Relaxed structures: NaInSe2

In NaInSe2, every Na atom was replaced by Li or Rb. Each began in the structure of NaInSe2, and the atoms and the lattice relaxed within its symmetry.

LiInSe2 (R-3m), relaxed in PBEsol (VASP):
{"group": "R-3m", "cell": {"a": 3.897, "c": 19.26}, "sites": [["In", "3a", 0, 0, 0], ["Li", "3b", 0, 0, 0.5], ["Se", "6c", 0, 0, 0.251]]}
